Hexagonal Ba2H3NSe6 from first principles

This crystal was derived from Ba2H3NO6 (P-62m) by replacing O by Se.

How was it computed?
VASP relaxed the cell in PBE, with PBE PAW potentials (H, N, Se, Ba_sv_GW), a 520 eV cutoff, Gaussian smearing of 0.02 eV. That geometry also served for the hybrid HSE06@PBE (GPAW). A copy was also relaxed with the machine-learned potential MACE-MPA-0 and r2SCAN (our DFT code).

Computing times, on virtual CPUs of a shared Intel Xeon (Granite Rapids) server
Method | k-points | One run
PBE (VASP) | 4×4×6 | not given
r2SCAN (our DFT code) | 4×4×6 | 54 s on 1 CPU
HSE06@PBE (GPAW) | 2×2×4 | not given
MACE-MPA-0 | n/a | under 1 s on 1 CPU
One run is the wall time to compute the 12-atom cell from scratch, at fixed geometry with those k-points, plus any analysis of its bands, orbitals and charges, which differs between methods.

A machine-learned potential finds that this structure, once disturbed, distorts and gains at least 11 meV per atom.

Where are the atoms?
data_Ba2H3NSe6
_symmetry_space_group_name_H-M 'P-62m'
_symmetry_Int_Tables_number 189
_cell_length_a 8.664
_cell_length_b 8.664
_cell_length_c 4.628
_cell_angle_alpha 90
_cell_angle_beta 90
_cell_angle_gamma 120
loop_
_atom_site_label
_atom_site_fract_x
_atom_site_fract_y
_atom_site_fract_z
H1 0 0.3141 0.5
N1 0 0 0
Se1 0 0.7863 0
Se2 0 0.4863 0.5
Ba1 0.3333 0.6667 0

What is known of its stability?
At 0 K, PBE finds it unstable, with imaginary vibration at the zone centre (down to 52i cm⁻¹).

What does the calculation predict?
Property | Method and value
Band gap (eV) | PBE gives 0.23, HSE06@PBE gives 0.77, r2SCAN gives 0.38
Formation energy (eV/atom) | PBE gives −0.495, MACE-MPA-0 gives −0.465, r2SCAN gives −0.605
Volume per atom (Å³) | PBE gives 25.07, MACE-MPA-0 gives 25.22, r2SCAN gives 24.66
Highest TO phonon at Γ (cm⁻¹) | PBE gives 2265, MACE-MPA-0 gives 2146, r2SCAN gives 2345